Crystal record: Pr2O2Te (P-3m1)

This crystal was modelled from Pr2O2S (P-3m1) by replacing S by Te.

We optimised the atoms and lattice with plane-wave PBEsol in VASP, keeping the symmetry. We then ran r2SCAN+SOC (VASP) on the result. For comparison we relaxed it with the machine-learned potential MACE-MPA-0.

Computing times, on virtual CPUs of a shared AMD EPYC server
Method | k-points | One run
PBEsol (VASP) | 10×10×5 | 4.5 min on 2 CPUs
r2SCAN (VASP) | 10×10×5 | 3.5 min on 8 CPUs
r2SCAN+SOC (VASP) | 10×10×5 | 20 min on 4 CPUs
MS-B86bl (VASP) | 10×10×5 | 8.9 min on 8 CPUs
HSEsol (VASP) | 6×6×3 | 23 min on 16 CPUs
MACE-MPA-0 | n/a | under 1 s on 1 CPU
One run is the wall time to compute the 5-atom cell from scratch, at fixed geometry with those k-points, plus any analysis of its bands, orbitals and charges, which differs between methods.

PBEsol: Without U the 4f levels lie too near the Fermi level. r2SCAN+SOC: Without U the 4f levels lie too near the Fermi level; the spins' axis needn't be the easy one; such a functional's orbital moments tend to be too small, by 30 to 50% in metallic Fe and Co and several times over in CoO; the orbital moments and any gap depend on which of an open shell's states the run finds, which needn't be the lowest. Bulk Pr2O2Te was computed with parallel spins. At its relaxed geometry under PBEsol, one antiparallel start ends about 65 meV per magnetic atom higher, and no other order was tried. The k-mesh alone can make changes of about 3% in the density of states, so its trend here is hardly resolved.

Property | Method and value
Formation energy (eV/atom) | PBEsol gives −2.867, MACE-MPA-0 gives −2.899
Spin moment per atom (μB) | PBEsol gives 0.80, r2SCAN+SOC gives 0.80
Volume per atom (Å³) | PBEsol gives 20.02, MACE-MPA-0 gives 22.17
Bulk modulus (GPa) | MACE-MPA-0 gives 77

It has no band gap in PBEsol, and the states at the Fermi level are mainly Pr f. The hybrid HSE06 in the program VASP has no result, as it failed a test of convergence.

At 0 K, MACE-MPA-0 finds no imaginary vibration in a supercell of 20 atoms.

The crystal is trigonal, P-3m1 (No. 164), with a = 3.955 Å, c = 7.392 Å. Its sites are O 2d (2/3, 1/3, 0.380); Te 1a (0, 0, 0); Pr 2d (1/3, 2/3, 0.304).